Relaxed structures: NaMgSb

In NaMgSb, one Mg atom in 8 was replaced by Li, Sc or Cu. All runs used one cell of 24 atoms, in which the atoms and the lattice relaxed.

Li substituting for Mg in NaMgSb (P4/nmm), 1 in 8, relaxed in r2SCAN (VASP):
{"group": "I-4m2", "cell": {"a": 9.193, "c": 15.37}, "sites": [["Li", "2a", 0, 0, 0], ["Mg", "2b", 0, 0, 0.5], ["Mg", "4f", 0, 0.5, 0.5003], ["Mg", "8g", 0.2465, 0.2465, 0], ["Na", "8i", 0, 0.2455, 0.1784], ["Na", "8i", 0, 0.2554, 0.6793], ["Sb", "8i", 0, 0.2491, 0.8859], ["Sb", "8i", 0, 0.2503, 0.387]]}

Li substituting for Mg in NaMgSb (P4/nmm), 1 in 8, relaxed in PBEsol (VASP):
{"group": "I-4m2", "cell": {"a": 9.135, "c": 15.363}, "sites": [["Li", "2a", 0, 0, 0], ["Mg", "2b", 0, 0, 0.5], ["Mg", "4f", 0, 0.5, 0.5013], ["Mg", "8g", 0.2461, 0.2461, 0], ["Na", "8i", 0, 0.2472, 0.1783], ["Na", "8i", 0, 0.2544, 0.6793], ["Sb", "8i", 0, 0.2479, 0.8847], ["Sb", "8i", 0, 0.2506, 0.3861]]}

Sc substituting for Mg in NaMgSb (P4/nmm), 1 in 8, spin-polarized, relaxed in r2SCAN (VASP):
{"group": "I-4m2", "cell": {"a": 9.3, "c": 15.308}, "sites": [["Mg", "2b", 0, 0, 0.5], ["Mg", "4f", 0, 0.5, 0.0009], ["Mg", "8g", 0.2486, 0.2486, 0.5], ["Na", "8i", 0, 0.2496, 0.679], ["Na", "8i", 0, 0.2558, 0.1792], ["Sb", "8i", 0, 0.2492, 0.3869], ["Sb", "8i", 0, 0.2499, 0.8875], ["Sc", "2a", 0, 0, 0]]}

Sc substituting for Mg in NaMgSb (P4/nmm), 1 in 8, spin-polarized, relaxed in PBEsol (VASP) (doubtful):
{"group": "I-4m2", "cell": {"a": 9.244, "c": 15.277}, "sites": [["Mg", "2b", 0, 0, 0.5], ["Mg", "4f", 0, 0.5, 0.0021], ["Mg", "8g", 0.2479, 0.2479, 0.5], ["Na", "8i", 0, 0.2499, 0.6786], ["Na", "8i", 0, 0.2551, 0.1786], ["Sb", "8i", 0, 0.2478, 0.8873], ["Sb", "8i", 0, 0.2485, 0.3854], ["Sc", "2a", 0, 0, 0]]}

Cu substituting for Mg in NaMgSb (P4/nmm), 1 in 8, relaxed in r2SCAN (VASP):
{"group": "I-4m2", "cell": {"a": 9.113, "c": 15.362}, "sites": [["Cu", "2a", 0, 0, 0], ["Mg", "2b", 0, 0, 0.5], ["Mg", "4f", 0, 0.5, 0.5032], ["Mg", "8g", 0.2436, 0.2436, 0], ["Na", "8i", 0, 0.2471, 0.6788], ["Na", "8i", 0, 0.2504, 0.1787], ["Sb", "8i", 0, 0.2397, 0.8856], ["Sb", "8i", 0, 0.2521, 0.3879]]}

Cu substituting for Mg in NaMgSb (P4/nmm), 1 in 8, relaxed in PBEsol (VASP):
{"group": "I-4m2", "cell": {"a": 9.057, "c": 15.361}, "sites": [["Cu", "2a", 0, 0, 0], ["Mg", "2b", 0, 0, 0.5], ["Mg", "4f", 0, 0.5, 0.5044], ["Mg", "8g", 0.2432, 0.2432, 0], ["Na", "8i", 0, 0.2478, 0.6786], ["Na", "8i", 0, 0.2521, 0.1782], ["Sb", "8i", 0, 0.2371, 0.8846], ["Sb", "8i", 0, 0.2525, 0.3872]]}
